Crystal record: BaPd3 (R-3m)

BaPd3 was built from BaPt3 (R-3m) by replacing Pt by Pd.

How was it computed?
We optimised the atoms and lattice with plane-wave r2SCAN in our DFT code, keeping the symmetry. For comparison we relaxed it with the hybrid HSE06 (our DFT code), PBEsol (our DFT code) and the machine-learned potential MACE-MPA-0.

Computing times, on virtual CPUs of a shared Intel Xeon server
Method | k-points | One run
r2SCAN (our DFT code) | 11×11×11 | 2.2 min on 1 CPU
PBEsol (our DFT code) | 11×11×11 | 90 s on 1 CPU
r2SCAN+rVV10 (our DFT code) | 11×11×11 | 1.7 min on 1 CPU
MS-PBEl (VASP) | 11×11×11 | not given
HSE06 (our DFT code) | 9×9×9 | 93 s on 8 CPUs
HSE12s (our DFT code) | 9×9×9 | 92 s on 8 CPUs
MACE-MPA-0 | n/a | under 1 s on 1 CPU
One run is the wall time to compute the 4-atom cell from scratch, at fixed geometry with those k-points, plus any analysis of its bands, orbitals and charges, which differs between methods.

The Fermi velocity is from interpolated bands, which at times puts it 10 to 20% too low. HSE06 tends to make a metal's bands too wide and its moments too large, so a GGA is often nearer to measurement. The density of states is a broadened average over interpolated bands, and can be 20% or more from the value at the Fermi level itself.

Where are the atoms?
The crystal is trigonal (R-3m). Its primitive cell in extended XYZ format, in Å:
4
Lattice="2.2818 0 3.9522 -4.5636 0 0 2.2818 -5.2715 -1.3174" pbc="T T T"
Ba 0 0 0
Pd 2.282 -2.636 1.317
Pd 0 -2.258 2.635
Pd 0 -3.014 0

What does the calculation predict?
Formation energy (eV/atom): r2SCAN gives −0.459, HSE06 gives −0.550, PBEsol gives −0.376, MACE-MPA-0 gives −0.401
Volume per atom (Å³): r2SCAN gives 23.77, HSE06 gives 23.69, PBEsol gives 23.02, MACE-MPA-0 gives 24.90
Bulk modulus (GPa): PBEsol gives 60, MACE-MPA-0 gives 47
Density of states at E_F (states/eV per atom): r2SCAN gives 0.51, HSE06 gives 0.35, PBEsol gives 0.54
Shear modulus (GPa): PBEsol gives 26, MACE-MPA-0 gives 19
Highest phonon at Γ (cm⁻¹): r2SCAN gives 202, HSE06 gives 196, PBEsol gives 212, MACE-MPA-0 gives 179
Mean Fermi velocity (10⁵ m/s): r2SCAN gives 4.5, HSE06 gives 4.5, PBEsol gives 4.5

It has no band gap in r2SCAN, and the states at the Fermi level are mainly Pd d. It has none in HSE06 or HSE12s either.

What is known of its stability?
At 0 K, r2SCAN finds no imaginary vibration at the zone centre.